Trigonal Au4Ag2Pd3Sb3 from first principles

This crystal was built from Au4Cu2Pd3Sn3 (P3m1; itself made from AuSn by substitution) by replacing Sn by Sb, then replacing Cu by Ag.

Method
The DFT code relaxed the cell in PBE, with the DFT code's soft PAW datasets, plane waves to 420 eV, Gaussian smearing of 0.1 eV. A copy was also relaxed with the machine-learned potential MACE-MPA-0.

Computing times, on virtual CPUs of a shared Intel Xeon (Granite Rapids) server
Method | k-points | One run
PBE | 9×9×2 | 1.9 min on 2 CPUs
r2SCAN | 9×9×2 | 2.3 min on 1 CPU
MACE-MPA-0 | n/a | under 1 s on 1 CPU
One run is the wall time to compute the 12-atom cell from scratch, at fixed geometry with those k-points, plus any analysis of its bands, orbitals and charges, which differs between methods.

A machine-learned potential finds that this structure, once disturbed, distorts and gains at least 193 meV per atom. The density of states is a broadened average over interpolated bands, and can be 20% or more from the value at the Fermi level itself.

Structure
Trigonal, P3m1 (No. 156), with a = 4.370 Å, c = 16.608 Å
Ag 1a (0, 0, 0.5205), 1a (0, 0, 0.3374)
Pd 1c (2/3, 1/3, 0.2663), 1b (1/3, 2/3, 0.1005), 1b (1/3, 2/3, 0.4018)
Sb 1c (2/3, 1/3, 0.4410), 1c (2/3, 1/3, 0.9492), 1b (1/3, 2/3, 0.7531)
Au 1a (0, 0, 0.1792), 1a (0, 0, 0.0190), 1a (0, 0, 0.8503), 1a (0, 0, 0.6818)

Properties
Method | Formation energy (eV/atom) | Volume per atom (Å³) | Density of states within 0.4 eV of E_F (states/eV per atom)
PBE | 0.131 | 22.89 | 0.50
MACE-MPA-0 | 0.117 | 23.05 | n/a

It has no band gap in PBE, and the states at the Fermi level are mainly Sb p and Pd d.

Stability
At 0 K, MACE-MPA-0 finds a vibration that is very soft or unstable. In PBE it is unstable against its elements.